Computed properties of WZr2TiN4 (Pmm2)

WZr2TiN4 was modelled from HfZr2TiN4 (Pm; itself made from ZrN by substitution) by replacing Hf by W.

Structure relaxed by r2SCAN in our DFT code. Relaxed separately: the hybrid HSE06 (our DFT code) and PBEsol (our DFT code).

Computing times, on virtual CPUs of a shared AMD EPYC server
Method | k-points | One run
r2SCAN (our DFT code) | 7×11×7 | 64 s on 1 CPU
PBEsol (our DFT code) | 7×11×7 | 30 s on 1 CPU
MS2 (VASP) | 7×11×7 | not given
HSE06 (our DFT code) | 6×9×6 | 57 s on 4 CPUs
One run is the wall time to compute the 8-atom cell from scratch, at fixed geometry with those k-points, plus any analysis of its bands, orbitals and charges, which differs between methods.

The resistivity is only the part that phonons cause in a perfect, ordered crystal, by the Boltzmann equation with harmonic phonons and no thermal expansion. In tests, half of 74 compounds measured 1.1 to 2 times r2SCAN's value, or 1.2 to 2.1 times PBEsol's, in part from their defects. A quarter measured more, carbides often several times as much, and a few about a third less than was computed. Spin-orbit coupling is left out, and can matter with W: in tests with Ta, W, Re, Ir and Pt, leaving it out put the resistivity 4 to 36% low. The mean over directions is the inverse of the mean conductivity, and is near a polycrystal's value. HSE06 tends to make a metal's bands too wide and its moments too large, so a GGA is often nearer to measurement.

{"space_group": "Pmm2 (No. 25)", "abc_angstrom": [3.008, 5.504, 5.22], "angles": [90, 90, 90], "sites": [["N", "2h", 0.5, 0.2667, 0.0026], ["N", "2g", 0, 0.2677, 0.497], ["Ti", "1b", 0, 0.5, 0.8346], ["Zr", "1a", 0, 0, 0.1655], ["Zr", "1c", 0.5, 0, 0.6701], ["W", "1d", 0.5, 0.5, 0.3306]]}

Method | Formation energy (eV/atom) | Volume per atom (Å³) | Resistivity from phonons at 300 K (mean over directions), in μΩ cm | Bulk modulus (GPa)
r2SCAN | −1.415 | 10.80 | 49.2 | n/a
HSE06 | −1.316 | 10.62 | n/a | n/a
PBEsol | −1.445 | 10.59 | 35.3 | 299

It has no band gap in r2SCAN. It has none in HSE06 either. GAM in the program VASP disagrees on the formation energy, giving −0.568 eV/atom.

At 0 K, r2SCAN finds no imaginary vibration in a supercell of 128 atoms.